Relaxed structures: In2AlNP2

Films of In2AlNP2 with (010) faces were cut to different thicknesses. Each has the bulk's composition, and bare surfaces. Indices refer to the conventional cell of the ordered crystal (Imm2). The in-plane lattice was held at the bulk's, and all atoms relaxed.

In2AlNP2 (Imm2), relaxed in r2SCAN:
{"group": "Imm2", "cell": {"a": 3.762, "b": 3.938, "c": 16.006}, "sites": [["Al", "2a", 0, 0, 0.6875], ["In", "2a", 0, 0, 0.0048], ["In", "2a", 0, 0, 0.3061], ["N", "2b", 0, 0.5, 0.236], ["P", "2b", 0, 0.5, 0.6071], ["P", "2b", 0, 0.5, 0.9085]]}

In2AlNP2 (Imm2), relaxed in r2SCAN+D3(BJ):
{"group": "Imm2", "cell": {"a": 3.748, "b": 3.926, "c": 15.918}, "sites": [["Al", "2b", 0, 0.5, 0.6877], ["In", "2b", 0, 0.5, 0.0048], ["In", "2b", 0, 0.5, 0.3058], ["N", "2a", 0, 0, 0.236], ["P", "2a", 0, 0, 0.6073], ["P", "2a", 0, 0, 0.9084]]}

The (010) surface of In2AlNP2 (Imm2), 3.9 Å film, relaxed in r2SCAN:
12
Lattice="16.0058 0 0 0 3.7619 0 0 0 14.9676" pbc="T T F"
P 7.355 0 5.384
P 0.834 0 5.81
Al 5.106 0 5.841
N 4.477 1.881 5.946
In 2.387 1.881 6.051
In 7.852 1.881 6.878
In 15.855 0 8.09
In 10.39 0 8.916
N 12.479 0 9.022
Al 13.109 1.881 9.127
P 8.837 1.881 9.158
P 15.358 1.881 9.584

The (010) surface of In2AlNP2 (Imm2), 3.9 Å film, relaxed in PBEsol:
12
Lattice="15.8672 0 0 0 3.7577 0 0 0 14.9676" pbc="T T F"
P 7.308 0 5.368
P 0.809 0 5.805
Al 5.065 0 5.885
N 4.447 1.879 6.002
In 2.359 1.879 6.084
In 7.78 1.879 6.877
In 15.713 0 8.09
In 10.292 0 8.884
N 12.38 0 8.966
Al 12.999 1.879 9.082
P 8.742 1.879 9.162
P 15.242 1.879 9.6

The (010) surface of In2AlNP2 (Imm2), 3.9 Å film, relaxed in r2SCAN+D3(BJ):
12
Lattice="15.9195 0 0 0 3.7479 0 0 0 14.9676" pbc="T T F"
P 7.33 0 5.367
P 0.808 0 5.805
Al 5.085 0 5.843
N 4.455 1.874 5.954
In 2.366 1.874 6.053
In 7.814 1.874 6.872
In 15.773 0 8.095
In 10.326 0 8.915
N 12.415 0 9.014
Al 13.045 1.874 9.125
P 8.768 1.874 9.163
P 15.29 1.874 9.6

The (010) surface of In2AlNP2 (Imm2), 5.9 Å film, relaxed in r2SCAN:
18
Lattice="16.0058 0 0 0 3.7619 0 0 0 16.9352" pbc="T T F"
P 1.482 0 6.15
P 6.128 0 6.258
N 12.457 0 6.704
In 2.901 1.881 6.811
In 7.59 1.881 6.772
Al 12.968 1.881 6.795
In 0.282 0 8.468
Al 5.131 0 8.468
In 11.145 0 8.468
N 4.329 1.881 8.468
P 9.479 1.881 8.468
P 14.63 1.881 8.468
In 2.901 1.881 10.124
Al 12.968 1.881 10.14
N 12.457 0 10.231
In 7.59 1.881 10.163
P 6.128 0 10.677
P 1.482 0 10.785

The (010) surface of In2AlNP2 (Imm2), 5.9 Å film, relaxed in PBEsol:
18
Lattice="15.8672 0 0 0 3.7577 0 0 0 16.9352" pbc="T T F"
P 1.47 0 6.146
P 6.022 0 6.235
N 12.342 0 6.699
In 2.946 1.879 6.789
In 7.502 1.879 6.759
Al 12.821 1.879 6.78
In 0.346 0 8.468
Al 5.109 0 8.468
In 11.04 0 8.468
N 4.317 1.879 8.468
P 9.374 1.879 8.468
P 14.512 1.879 8.468
In 2.946 1.879 10.146
N 12.342 0 10.236
In 7.502 1.879 10.176
Al 12.821 1.879 10.155
P 6.022 0 10.7
P 1.47 0 10.789

The (010) surface of In2AlNP2 (Imm2), 5.9 Å film, relaxed in r2SCAN+D3(BJ):
18
Lattice="15.9195 0 0 0 3.7479 0 0 0 16.9352" pbc="T T F"
P 1.467 0 6.146
P 6.083 0 6.253
N 12.386 0 6.693
In 2.895 1.874 6.803
In 7.55 1.874 6.766
Al 12.9 1.874 6.785
In 0.291 0 8.468
Al 5.105 0 8.468
In 11.092 0 8.468
N 4.308 1.874 8.468
P 9.426 1.874 8.468
P 14.55 1.874 8.468
In 2.895 1.874 10.132
N 12.386 0 10.243
In 7.55 1.874 10.169
Al 12.9 1.874 10.151
P 6.083 0 10.682
P 1.467 0 10.789

The (010) surface of In2AlNP2 (Imm2), 7.9 Å film, relaxed in r2SCAN:
24
Lattice="16.0058 0 0 0 3.7619 0 0 0 18.9028" pbc="T T F"
P 1.776 0 6.102
P 5.973 0 6.483
N 12.361 0 6.562
Al 12.832 1.881 6.635
In 3.047 1.881 7.068
In 7.431 1.881 7.055
In 0.158 0 8.041
P 14.537 1.881 8.241
In 11.03 0 8.282
P 9.416 1.881 8.539
Al 5.137 0 8.718
N 4.332 1.881 8.811
N 12.335 0 10.092
Al 13.14 1.881 10.184
P 1.414 0 10.364
In 3.027 1.881 10.621
P 6.534 0 10.661
In 8.16 1.881 10.862
In 11.05 0 11.835
In 15.434 0 11.848
Al 4.829 0 12.267
N 4.358 1.881 12.34
P 13.976 1.881 12.42
P 9.779 1.881 12.801

The (010) surface of In2AlNP2 (Imm2), 7.9 Å film, relaxed in PBEsol:
24
Lattice="15.8672 0 0 0 3.7577 0 0 0 18.9028" pbc="T T F"
P 1.807 0 6.082
P 5.88 0 6.497
N 12.24 0 6.555
Al 12.695 1.879 6.627
In 3.065 1.879 7.074
In 7.333 1.879 7.102
In 0.177 0 8.001
P 14.425 1.879 8.207
In 10.921 0 8.277
P 9.32 1.879 8.575
Al 5.093 0 8.756
N 4.313 1.879 8.841
N 12.246 0 10.062
Al 13.026 1.879 10.147
P 1.387 0 10.328
In 2.988 1.879 10.626
P 6.491 0 10.695
In 8.111 1.879 10.902
In 10.998 0 11.829
In 15.267 0 11.801
Al 4.761 0 12.276
N 4.307 1.879 12.348
P 13.814 1.879 12.406
P 9.741 1.879 12.821

The (010) surface of In2AlNP2 (Imm2), 7.9 Å film, relaxed in r2SCAN+D3(BJ):
24
Lattice="15.9195 0 0 0 3.7479 0 0 0 18.9028" pbc="T T F"
P 1.765 0 6.093
P 5.932 0 6.479
N 12.289 0 6.551
Al 12.763 1.874 6.628
In 3.039 1.874 7.061
In 7.391 1.874 7.059
In 0.161 0 8.036
P 14.456 1.874 8.244
In 10.975 0 8.283
P 9.365 1.874 8.548
Al 5.109 0 8.718
N 4.311 1.874 8.811
N 12.271 0 10.092
Al 13.069 1.874 10.184
P 1.405 0 10.354
In 3.016 1.874 10.62
P 6.496 0 10.659
In 8.12 1.874 10.867
In 10.999 0 11.842
In 15.351 0 11.844
Al 4.803 0 12.274
N 4.329 1.874 12.352
P 13.892 1.874 12.424
P 9.725 1.874 12.809

The (010) surface of In2AlNP2 (Imm2), 9.8 Å film, relaxed in r2SCAN:
30
Lattice="16.0058 0 0 0 3.7619 0 0 0 20.8704" pbc="T T F"
P 1.494 0 6.124
P 6.093 0 6.268
N 12.371 0 6.743
Al 12.815 1.881 6.8
In 7.53 1.881 6.859
In 2.816 1.881 6.982
In 0.104 0 8.276
Al 5.094 0 8.435
P 9.503 1.881 8.399
P 14.481 1.881 8.442
In 11.146 0 8.559
N 4.309 1.881 8.552
P 1.497 0 10.435
P 6.376 0 10.435
N 12.333 0 10.435
In 3.139 1.881 10.435
In 8.005 1.881 10.435
Al 13.216 1.881 10.435
In 11.146 0 12.312
N 4.309 1.881 12.318
Al 5.094 0 12.436
P 14.481 1.881 12.429
P 9.503 1.881 12.471
In 0.104 0 12.594
In 2.816 1.881 13.888
In 7.53 1.881 14.011
N 12.371 0 14.128
Al 12.815 1.881 14.07
P 6.093 0 14.602
P 1.494 0 14.746

The (010) surface of In2AlNP2 (Imm2), 9.8 Å film, relaxed in r2SCAN+D3(BJ):
30
Lattice="15.9195 0 0 0 3.7479 0 0 0 20.8704" pbc="T T F"
P 1.479 0 6.124
P 6.05 0 6.268
N 12.3 0 6.728
Al 12.745 1.874 6.789
In 7.49 1.874 6.863
In 2.804 1.874 6.982
In 0.104 0 8.279
Al 5.067 0 8.438
P 9.456 1.874 8.401
P 14.397 1.874 8.443
In 11.096 0 8.559
N 4.289 1.874 8.556
P 1.486 0 10.435
P 6.343 0 10.435
N 12.271 0 10.435
In 3.125 1.874 10.435
In 7.969 1.874 10.435
Al 13.145 1.874 10.435
In 11.096 0 12.312
N 4.289 1.874 12.314
Al 5.067 0 12.432
P 14.397 1.874 12.427
P 9.456 1.874 12.469
In 0.104 0 12.591
In 2.804 1.874 13.888
In 7.49 1.874 14.008
N 12.3 0 14.143
Al 12.745 1.874 14.081
P 6.05 0 14.602
P 1.479 0 14.747
